Computed properties of PdFe4Ni2 (P-1)

PdFe4Ni2 was derived from PtNi6 (R-3; itself made from Ni by substitution) by replacing 66.7% of the Ni by Cu in an ordered pattern, then replacing Pt by Pd, then replacing Cu by Fe.

How was it computed?
The geometry is from r2SCAN (our DFT code, 500 eV cutoff) under symmetry constraints. Single-point runs followed with the hybrid HSE06 (our DFT code).

Computing times, on virtual CPUs of a shared AMD EPYC server
Method | k-points | One run
r2SCAN (our DFT code) | 9×9×9 | 2.2 min on 4 CPUs
r2SCAN (VASP) | 9×9×9 | not given
r2SCAN+rVV10 (our DFT code) | 9×9×9 | 1.9 min on 2 CPUs
HISS (our DFT code) | 7×7×7 | 2.6 min on 8 CPUs
HSE06 (our DFT code) | 7×7×7 | 2.1 min on 8 CPUs
PBEsol+DMFT (w2dynamics) | 8×8×8 | not given
One run is the wall time to compute the 7-atom cell from scratch, at fixed geometry with those k-points, plus any analysis of its bands, orbitals and charges, which differs between methods. DMFT's k-points and times are for primitive cells, which can have fewer atoms, and one run covers its bands and all the iterations of its loop.

r2SCAN tends to overstate a metal's moments. HSE06 tends to make a metal's bands too wide and its moments too large, so a GGA is often nearer to measurement. The density of states is a broadened average over interpolated bands, and can be 20% or more from the value at the Fermi level itself. Bulk PdFe4Ni2 was computed with parallel spins. At its relaxed geometry under PBEsol, the lower of two antiparallel starts ends about 25 meV per magnetic atom higher, and no other order was tried.

What does the calculation predict?
Formation energy (eV/atom): r2SCAN gives −0.015
Spin moment per atom (μB): r2SCAN gives 1.92, HSE06 gives 2.03
Volume per atom (Å³): r2SCAN gives 12.12
Density of states within 0.4 eV of E_F (states/eV per atom): r2SCAN gives 0.70, HSE06 gives 0.38

It has no band gap in r2SCAN, and the states at the Fermi level are mainly Fe d and Ni d. It has none in HISS or HSE06 either. PBEsol in our DFT code disagrees on the density of states within 0.4 eV of E_F, giving 1.00 states/eV per atom. BEEF-vdW in the program VASP disagrees on the density of states within 0.4 eV of E_F, giving 0.93 states/eV per atom. The force field EAM has no result, as it relaxes the crystal to another structure. Dynamical mean-field theory (PBEsol+DMFT in w2dynamics; U = 6.6 eV and J = 0.82 eV on Fe d; U = 8.5 eV and J = 0.93 eV on Ni d; U = 5.1 eV and J = 0.7 eV on Pd d) describes the paramagnet at 600 K. Such results depend on U and J. The paramagnet is a bad metal, in which d electrons of Fe scatter too strongly to form quasiparticles, so it has no mass enhancement. It has unscreened d moments of up to 2.3 μB.

What is known of its stability?
At 0 K, the machine-learned potential MACE-MPA-0 finds no imaginary vibration in a supercell of 56 atoms.

Where are the atoms?
The crystal is triclinic (P-1). Its primitive cell in JSON:
{"lattice_angstrom": [[3.389, 1.8642, 2.0224], [-3.4681, 1.902, 2.1153], [-0.008, -3.9461, 2.2371]], "species": ["Fe", "Fe", "Fe", "Fe", "Ni", "Ni", "Pd"], "fractional": [[0.6414, 0.7967, 0.0805], [0.3586, 0.2033, 0.9195], [0.0646, 0.6472, 0.7911], [0.9354, 0.3528, 0.2089], [0.7954, 0.0781, 0.6464], [0.2046, 0.9219, 0.3536], [0.5, 0.5, 0.5]]}